Relaxed structures: TiCo5Al4

One point defect at a time was put into TiCo5Al4: Ti-on-Al antisite (next to 5 Al, 8 Co and 1 Ti); Al-on-Ti antisite. The perfect cell has 40 atoms. Its lattice was held, and the atoms relaxed.

A neutral Ti-on-Al antisite (next to 5 Al, 8 Co and 1 Ti) in TiCo5Al4 (P4/mmm), 40-atom cell, spin-polarized, relaxed in PBEsol:
{"group": "I4mm", "cell": {"a": 5.74, "c": 28.069}, "sites": [["Al", "2a", 0, 0, 0.2016], ["Al", "2a", 0, 0, 0.2997], ["Al", "2a", 0, 0, 0.3978], ["Al", "2a", 0, 0, 0.6015], ["Al", "2a", 0, 0, 0.7013], ["Al", "2a", 0, 0, 0.7998], ["Al", "2a", 0, 0, 0.8977], ["Al", "4b", 0, 0.5, 0.1016], ["Al", "4b", 0, 0.5, 0.2009], ["Al", "4b", 0, 0.5, 0.2997], ["Al", "4b", 0, 0.5, 0.398], ["Co", "8c", 0.2494, 0.2494, 0.4495], ["Co", "8c", 0.2494, 0.2494, 0.0497], ["Co", "8c", 0.2498, 0.2498, 0.7503], ["Co", "8c", 0.2498, 0.2498, 0.6511], ["Co", "8c", 0.25, 0.25, 0.3493], ["Ti", "2a", 0, 0, 0.1031], ["Ti", "2a", 0, 0, 0.4992], ["Ti", "2a", 0, 0, 0.9985], ["Ti", "4b", 0, 0.5, 0.4998]]}

A neutral Al-on-Ti antisite in TiCo5Al4 (P4/mmm), 40-atom cell, spin-polarized, relaxed in PBEsol:
{"group": "I4/mmm", "cell": {"a": 5.74, "c": 28.069}, "sites": [["Al", "2a", 0, 0, 0], ["Al", "4e", 0, 0, 0.1011], ["Al", "4e", 0, 0, 0.2004], ["Al", "4e", 0, 0, 0.2997], ["Al", "4e", 0, 0, 0.3986], ["Al", "8g", 0, 0.5, 0.1015], ["Al", "8g", 0, 0.5, 0.2004], ["Co", "8f", 0.25, 0.25, 0.25], ["Co", "16m", 0.2485, 0.2485, 0.4498], ["Co", "16m", 0.2498, 0.2498, 0.1506], ["Ti", "2b", 0, 0, 0.5], ["Ti", "4c", 0, 0.5, 0]]}
